Relaxed structures: Sc2ZnSiO6

In Sc2ZnSiO6, every Si atom was replaced by Ge or Sn. Each began in the structure of Sc2ZnSiO6, and the atoms and the lattice relaxed within its symmetry.

Sc2ZnGeO6 (P-6m2), held on the lattice of Sc2ZnSiO6, relaxed in PBEsol (GPAW) (doubtful):
{"group": "P-6m2", "cell": {"a": 3.293, "c": 11.582}, "sites": [["Ge", "1f", "2/3", "1/3", 0.5], ["O", "1a", 0, 0, 0], ["O", "1b", 0, 0, 0.5], ["O", "2h", "1/3", "2/3", 0.1842], ["O", "2i", "2/3", "1/3", 0.3457], ["Sc", "2g", 0, 0, 0.2379], ["Zn", "1c", "1/3", "2/3", 0]]}
